Orthorhombic FeSN from first principles

This crystal was derived from FeN2 (Pnnm) by replacing 50% of the N by S in an ordered pattern.

We optimised the atoms and lattice with plane-wave PBEsol in our DFT code, keeping the symmetry. We then ran r2SCAN+SOC (VASP) on the result. For comparison we relaxed it with the hybrid HSE06 (our DFT code).

Computing times, on virtual CPUs of a shared AMD EPYC server
Method | k-points | One run
PBEsol (our DFT code) | 9×8×14 | 91 s on 1 CPU
r2SCAN+SOC (VASP) | 9×8×14 | not given
r2SCAN (our DFT code) | 9×8×14 | 87 s on 1 CPU
MS1 (VASP) | 9×8×14 | not given
HSE03 (our DFT code) | 9×8×13 | 1.8 min on 8 CPUs
HSE06 (our DFT code) | 9×8×13 | 99 s on 8 CPUs
HSE06 (VASP) | 5×4×8 | not given
PBEsol+DMFT (w2dynamics) | 12×8×8 | not given
One run is the wall time to compute the 6-atom cell from scratch, at fixed geometry with those k-points, plus any analysis of its bands, orbitals and charges, which differs between methods. DMFT's k-points and times are for primitive cells, which can have fewer atoms, and one run covers its bands and all the iterations of its loop.

A machine-learned potential finds that this structure, once disturbed, distorts and gains at least 28 meV per atom. The formation energy's elemental references include the S8 molecule. HSE06 tends to make a metal's bands too wide and its moments too large, so a GGA is often nearer to measurement. Bulk FeSN was computed with parallel spins. At its relaxed geometry under PBEsol, the lower of two antiparallel starts ends within 15 meV per magnetic atom, so the true order is left open.

data_FeSN
_symmetry_space_group_name_H-M 'Pmn21'
_symmetry_Int_Tables_number 31
_cell_length_a 2.892
_cell_length_b 4.109
_cell_length_c 4.992
_cell_angle_alpha 90
_cell_angle_beta 90
_cell_angle_gamma 90
loop_
_atom_site_label
_atom_site_fract_x
_atom_site_fract_y
_atom_site_fract_z
S1 0 0.899 0.394
N1 0 0.5844 0.6117
Fe1 0 0.7243 0.9943

Formation energy (eV/atom): PBEsol gives −0.241, HSE06 gives 0.070
Spin moment per atom (μB): PBEsol gives 0.26, HSE06 gives 0.33, r2SCAN+SOC gives 0.28
Volume per atom (Å³): PBEsol gives 9.89, HSE06 gives 10.39
Bulk modulus (GPa): PBEsol gives 236

It has no band gap in PBEsol, and the states at the Fermi level are mainly Fe d. It has none in HSE03 or HSE06 either. The machine-learned potential MACE-MPA-0 disagrees on the bulk modulus, giving 151 GPa. Dynamical mean-field theory (PBEsol+DMFT in w2dynamics; U = 7.2 eV and J = 0.82 eV on Fe d; a static U of 6 eV on N p and 3 eV on S p) describes the paramagnet at 600 K. Such results depend on U and J, and some true Mott insulators stay metals. The paramagnet is a metal whose quasiparticles are damped, so its mass enhancement is rough. It has a mass enhancement of 2.9 and no large unscreened d moment.

At 0 K, PBEsol finds no imaginary vibration at the zone centre.